Relaxed structures: ZnSnO3

In ZnSnO3, a fraction x of the Sn atoms was replaced by Ge. Every composition used one cell of 10 atoms with 2 of these sites, and the atoms and the lattice relaxed.

ZnSnO3 (R3c), relaxed in PBEsol (GPAW):
{"group": "R3c", "cell": {"a": 5.273, "c": 13.994}, "sites": [["O", "18b", 0.0359, 0.3595, 0.2864], ["Sn", "6a", 0, 0, 0.2181], ["Zn", "6a", 0, 0, 0.001]]}

ZnSnO3 (R3c), relaxed in LDA (VASP):
{"group": "R3c", "cell": {"a": 5.243, "c": 13.903}, "sites": [["O", "18b", 0.0343, 0.361, 0.2862], ["Sn", "6a", 0, 0, 0.2185], ["Zn", "6a", 0, 0, 0.001]]}

Zn2SnGeO6 (R3), relaxed in PBEsol (GPAW):
{"group": "R3", "cell": {"a": 5.154, "c": 13.574}, "sites": [["Ge", "3a", 0, 0, 0.2155], ["O", "9b", 0.0374, 0.3367, 0.285], ["O", "9b", 0.0498, 0.681, 0.7903], ["Sn", "3a", 0, 0, 0.7186], ["Zn", "3a", 0, 0, 0.5001], ["Zn", "3a", 0, 0, 0.9964]]}

Zn2SnGeO6 (R3), relaxed in LDA (VASP):
{"group": "R3", "cell": {"a": 5.125, "c": 13.498}, "sites": [["Ge", "3a", 0, 0, 0.2158], ["O", "9b", 0.0356, 0.3374, 0.2849], ["O", "9b", 0.0484, 0.6783, 0.7903], ["Sn", "3a", 0, 0, 0.7188], ["Zn", "3a", 0, 0, 0.4999], ["Zn", "3a", 0, 0, 0.9963]]}

Zn2SnGeO6 (R3), relaxed in HSE06 (VASP):
{"group": "R3", "cell": {"a": 5.146, "c": 13.573}, "sites": [["Ge", "3a", 0, 0, 0.7849], ["O", "9b", 0.0199, 0.7196, 0.8754], ["O", "9b", 0.0396, 0.3336, 0.3813], ["Sn", "3a", 0, 0, 0.2823], ["Zn", "3a", 0, 0, 0.0049], ["Zn", "3a", 0, 0, 0.5015]]}

ZnGeO3 (R3c), relaxed in PBEsol (GPAW):
{"group": "R3c", "cell": {"a": 5.036, "c": 13.107}, "sites": [["Ge", "6a", 0, 0, 0.2168], ["O", "18b", 0.0526, 0.3474, 0.2889], ["Zn", "6a", 0, 0, 0.4946]]}
